Crystal record: Ba3In4O9 (R32)

The starting structure is a calculated one, made by putting other elements into a structure from the Materials Project or the Crystallography Open Database and relaxing it with the learned potential PET-OMat.

How was it computed?
r2SCAN: meta-GGA DFT (VASP), gave the structure
HSE06: hybrid DFT (VASP), at the r2SCAN geometry
PBEsol: plane-wave DFT (VASP), relaxed for itself

Computing times, on virtual CPUs of a shared Intel Xeon server
Method | k-points | One run
r2SCAN (VASP) | 5×5×5 | not given
r2SCAN (GPAW) | 5×5×5 | 34 min on 8 CPUs
PBEsol (VASP) | 5×5×5 | not given
LAK (VASP) | 5×5×5 | not given
DD-RSH-CAM (VASP) | 3×3×3 | not given
HSE06 (VASP) | 3×3×3 | not given
One run is the wall time to compute the 16-atom cell from scratch, at fixed geometry with those k-points, plus any analysis of its bands, orbitals and charges, which differs between methods. One run of DD-RSH-CAM (VASP) leaves out the run for its permittivity.

Where are the atoms?
The crystal is trigonal (R32). Its primitive cell in extended XYZ format, in Å:
16
Lattice="2.9593 5.1256 0 -2.9593 5.1256 0 0 -3.4171 8.1694" pbc="T T T"
O -0.255 5.126 0
O -1.352 2.342 0
O 1.607 2.784 0
O -1.528 6.198 2.696
O 1.315 5.829 2.696
O 0.213 8.476 2.696
O 0.213 -1.641 5.473
O -1.528 0.636 5.473
O 1.315 1.006 5.473
In 0 0 3.903
In 0 6.834 4.267
In 0 0 6.918
In 0 6.834 1.251
Ba 0 0 0
Ba 0 3.417 2.113
Ba 0 3.417 6.057

What does the calculation predict?
Property | Method and value
Band gap (eV) | r2SCAN gives 2.24, HSE06 gives 3.06, PBEsol gives 1.68
Formation energy (eV/atom) | r2SCAN gives −2.270, PBEsol gives −2.081
Volume per atom (Å³) | r2SCAN gives 15.49, PBEsol gives 15.31
Harmonic-mean electron mass (m_e) | r2SCAN gives 0.276, PBEsol gives 0.266

In r2SCAN the gap is nearly direct; the valence edge is mainly O p; the conduction edge is mainly In s and O s. The hybrid DD-RSH-CAM in the program VASP disagrees on the band gap, giving 3.91 eV.

What is known of its stability?
At 0 K, the machine-learned potential SevenNet-l3i5 finds a vibration that is very soft or unstable.